Computed properties of Zr4Nb4AlGa3 (Amm2)

This crystal was modelled from ZrNbGa (I4/mmm) by replacing 25% of the Ga by Al in an ordered pattern.

How was it computed?
We optimised the atoms and lattice with plane-wave r2SCAN, keeping the symmetry. For comparison we relaxed it with the hybrid HSE12s, PBEsol and the machine-learned potential PET-MAD-S 1.6.

Computing times, on virtual CPUs of a shared AMD EPYC server
Method | k-points | One run
r2SCAN | 6×6×6 | 2.4 min on 1 CPU
PBEsol | 6×6×6 | 96 s on 1 CPU
HSE12s | 6×6×6 | 1.8 min on 8 CPUs
PET-MAD-S 1.6 | n/a | under 1 s on 1 CPU
One run is the wall time to compute the 12-atom cell from scratch, at fixed geometry with those k-points, plus any analysis of its bands, orbitals and charges, which differs between methods.

HSE12s tends to make a metal's bands too wide and its moments too large, so a GGA is often nearer to measurement. HSE12s is a refit of the screened hybrid HSE06, with more exact exchange of half the range. The density of states is a broadened average over interpolated bands, and can be 20% or more from the value at the Fermi level itself.

Where are the atoms?
The crystal is orthorhombic (Amm2). Its primitive cell in POSCAR format:
Zr4Nb4AlGa3
1.0
-3.8675 3.8675 0
-3.8666 -3.8666 0
-1.9333 -1.9333 7.6357
Al Ga Zr Nb
1 3 4 4
Direct
0 0.6337 0.7326
0.5 0.1337 0.7325
0.5 0.8661 0.2678
0 0.3659 0.2683
0 0.8223 0.3555
0.5 0.3219 0.3562
0.5 0.6787 0.6426
0 0.1786 0.6428
0.7503 0.2501 0.0004
0.2497 0.7494 0.0004
0.2497 0.2501 0.0004
0.7503 0.7494 0.0004

What does the calculation predict?
Method | Formation energy (eV/atom) | Volume per atom (Å³) | Density of states within 0.4 eV of E_F (states/eV per atom)
r2SCAN | −0.472 | 19.03 | 0.75
HSE12s | n/a | 18.94 | 0.68
PBEsol | −0.429 | 18.54 | 0.78
PET-MAD-S 1.6 | −0.465 | 19.31 | n/a

It has no band gap in r2SCAN, and the states at the Fermi level are mainly Zr d and Nb d. It has none in HSE12s either.

What is known of its stability?
At 0 K, r2SCAN finds a vibration that is very soft or unstable.